Monoclinic K3CeSb2S8 from first principles

K3CeSb2S8 was built from K3CeP2S8 (P21/c) by replacing P by Sb.

Method
We optimised the atoms and lattice with plane-wave PBEsol in VASP, keeping the symmetry. We then ran the hybrid HSE06 (our DFT code) on the result.

Computing times, on virtual CPUs of a shared AMD EPYC server
Method | k-points | One run
PBEsol (VASP) | 2×1×2 | not given
r2SCAN (our DFT code) | 2×1×2 | 10 min on 16 CPUs
MVS (VASP) | 2×1×2 | not given
HSE06 (our DFT code) | 1×1×1 | 21 min on 8 CPUs
HSEsol (our DFT code) | 1×1×1 | 21 min on 8 CPUs
HSE06 (VASP) | 1×1×1 | not given
One run is the wall time to compute the 56-atom cell from scratch, at fixed geometry with those k-points, plus any analysis of its bands, orbitals and charges, which differs between methods.

An atom moved by 0.8 Å as the cell relaxed, so its bonds may not be those that it was built with. Spin-orbit coupling is left out of the properties listed below, though the crystal holds Sb. The formation energy's elemental references include the S8 molecule. Bulk K3CeSb2S8 was computed with parallel spins. At its relaxed geometry under PBEsol, one antiparallel start ends within 15 meV per magnetic atom, so the true order is left open.

Structure
The crystal is monoclinic, P21/c (No. 14), with a = 9.725 Å, b = 16.805 Å, c = 10.167 Å, β = 94.2°. Its sites are Sb 4e (0.478, 0.3979, 0.2921), 4e (0.003, 0.0807, 0.2618); S 4e (0.246, 0.0743, 0.2782), 4e (0.296, 0.8636, 0.1294), 4e (0.116, 0.4580, 0.2393), 4e (0.094, 0.6827, 0.1189), 4e (0.537, 0.0362, 0.1573), 4e (0.319, 0.3320, 0.4182), 4e (0.440, 0.3654, 0.0703), 4e (0.023, 0.6083, 0.4694); K 4e (0.149, 0.2786, 0.1239), 4e (0.671, 0.2242, 0.1413), 4e (0.300, 0.5394, 0.0285); Ce 4e (0.237, 0.0165, 0.0112).

Stability
At 0 K, the machine-learned potential MACE-MPA-0 finds no imaginary vibration at the zone centre.

Properties
Method | Band gap (eV) | Formation energy (eV/atom) | Spin moment per atom (μB) | Volume per atom (Å³)
PBEsol | 0.05 | −0.874 | 0.07 | 29.59
HSE06 | 2.72 | n/a | 0.07 | n/a

The PBEsol gap is so narrow that the bands may be crossed or inverted. r2SCAN in our DFT code disagrees on the formation energy, giving −1.105 eV/atom. PBEsol+U in our DFT code has no result, as it didn't converge within the allowed steps. Local-orbital PBEsol in the program CP2K has no result, as it didn't converge within the allowed steps.